Relaxed structures: Hf3Ge

One point defect at a time was put into Hf3Ge: Hf vacancy (next to 4 Ge); Hf vacancy (next to 3 Ge and 10 Hf). The perfect cell has 32 atoms. Its lattice was held, and the atoms relaxed.

A neutral Hf vacancy (next to 4 Ge) in Hf3Ge (P1), 32-atom cell, relaxed in r2SCAN:
31
Lattice="5.4705 -5.4705 -2.7157 5.4705 5.4705 2.7157 0 0 10.8628" pbc="T T T"
Hf 5.126 -3.942 -1.483
Hf 4.288 -0.905 -0.116
Hf 7.446 -2.413 0.028
Ge 5.046 -3.228 1.222
Ge 8.682 -0.455 1.514
Ge 2.235 0.444 1.579
Hf 3.05 -1.932 2.733
Hf 7.834 1.969 2.729
Hf 4.652 1.241 2.752
Hf 6.342 -1.127 2.875
Hf 5.166 -3.868 3.937
Hf 5.766 3.925 3.946
Hf 9.454 -0.311 4.181
Hf 4.269 -0.956 5.309
Hf 6.642 0.891 5.29
Hf 7.466 -2.341 5.428
Hf 3.359 2.349 5.419
Ge 5.041 -3.241 6.633
Ge 5.887 3.209 6.642
Ge 8.754 -0.441 6.918
Ge 2.216 0.436 6.96
Hf 3.137 -1.971 8.129
Hf 7.805 1.928 8.13
Hf 6.406 -1.18 8.303
Hf 4.542 1.162 8.275
Hf 5.851 3.922 9.354
Hf 9.397 -0.34 9.627
Hf 1.553 0.338 9.649
Hf 6.655 0.918 10.722
Hf 3.498 2.356 10.886
Ge 5.955 3.256 12.043

A neutral Hf vacancy (next to 4 Ge) in Hf3Ge (P1), 32-atom cell, relaxed in PBEsol:
31
Lattice="5.4272 -5.4272 -2.6871 5.4272 5.4272 2.687 -0.0001 0 10.7482" pbc="T T T"
Hf 5.091 -3.907 -1.474
Hf 4.254 -0.893 -0.103
Hf 7.388 -2.377 0.008
Ge 5.035 -3.212 1.209
Ge 8.607 -0.441 1.495
Ge 2.209 0.437 1.595
Hf 3.033 -1.927 2.714
Hf 4.612 1.222 2.729
Hf 7.783 1.958 2.709
Hf 6.286 -1.127 2.835
Hf 5.13 -3.852 3.893
Hf 5.716 3.895 3.9
Hf 9.377 -0.307 4.134
Hf 6.593 0.871 5.244
Hf 4.225 -0.926 5.259
Hf 3.333 2.336 5.344
Hf 7.417 -2.34 5.361
Ge 5.001 -3.204 6.556
Ge 5.84 3.185 6.566
Ge 8.671 -0.436 6.847
Ge 2.21 0.431 6.889
Hf 3.101 -1.956 8.054
Hf 7.753 1.925 8.051
Hf 6.338 -1.172 8.194
Hf 4.519 1.157 8.186
Hf 5.795 3.894 9.253
Hf 9.331 -0.326 9.522
Hf 1.533 0.329 9.559
Hf 6.601 0.898 10.609
Hf 3.463 2.341 10.77
Ge 5.902 3.22 11.916

A neutral Hf vacancy (next to 3 Ge and 10 Hf) in Hf3Ge (P1), 32-atom cell, relaxed in r2SCAN:
31
Lattice="5.4705 -5.4705 -2.7157 5.4705 5.4705 2.7157 0 0 10.8628" pbc="T T T"
Hf 5.16 -3.95 -1.45
Hf 4.333 -0.863 -0.156
Hf 7.477 -2.37 -0.011
Ge 5.055 -3.209 1.2
Ge 8.69 -0.426 1.486
Ge 2.249 0.38 1.465
Hf 3.122 -2.022 2.679
Hf 6.37 -1.236 2.844
Hf 4.511 1.137 2.869
Hf 5.782 3.914 3.948
Hf 5.161 -3.92 3.951
Hf 9.351 -0.23 4.14
Hf 1.549 0.304 4.158
Hf 4.285 -0.925 5.246
Hf 7.45 -2.317 5.42
Hf 3.506 2.344 5.418
Hf 6.574 0.841 5.453
Ge 5.024 -3.224 6.641
Ge 5.863 3.258 6.65
Ge 2.251 0.451 6.927
Ge 8.703 -0.436 6.951
Hf 3.107 -1.967 8.147
Hf 7.812 2.002 8.132
Hf 6.359 -1.18 8.274
Hf 4.551 1.182 8.305
Hf 5.803 3.945 9.427
Hf 9.422 -0.324 9.617
Hf 1.537 0.362 9.593
Hf 6.647 0.904 10.757
Hf 3.533 2.352 10.892
Ge 5.985 3.224 12.118

A neutral Hf vacancy (next to 3 Ge and 10 Hf) in Hf3Ge (P1), 32-atom cell, relaxed in PBEsol:
31
Lattice="5.4272 -5.4272 -2.6871 5.4272 5.4272 2.687 -0.0001 0 10.7482" pbc="T T T"
Hf 5.13 -3.916 -1.443
Hf 4.287 -0.857 -0.152
Hf 7.429 -2.361 -0.021
Ge 5.015 -3.178 1.182
Ge 8.613 -0.408 1.472
Ge 2.244 0.384 1.458
Hf 3.08 -2.015 2.66
Hf 6.309 -1.224 2.814
Hf 4.51 1.137 2.823
Hf 5.125 -3.892 3.903
Hf 5.733 3.897 3.916
Hf 9.276 -0.226 4.099
Hf 1.528 0.296 4.115
Hf 4.246 -0.904 5.198
Hf 3.475 2.331 5.347
Hf 7.395 -2.313 5.358
Hf 6.529 0.834 5.382
Ge 4.986 -3.186 6.567
Ge 5.809 3.224 6.585
Ge 8.628 -0.427 6.875
Ge 2.246 0.44 6.855
Hf 3.073 -1.965 8.08
Hf 7.755 1.985 8.057
Hf 6.302 -1.167 8.185
Hf 4.53 1.174 8.213
Hf 5.754 3.913 9.329
Hf 9.349 -0.318 9.518
Hf 1.521 0.353 9.497
Hf 6.593 0.885 10.649
Hf 3.498 2.339 10.768
Ge 5.935 3.188 11.999
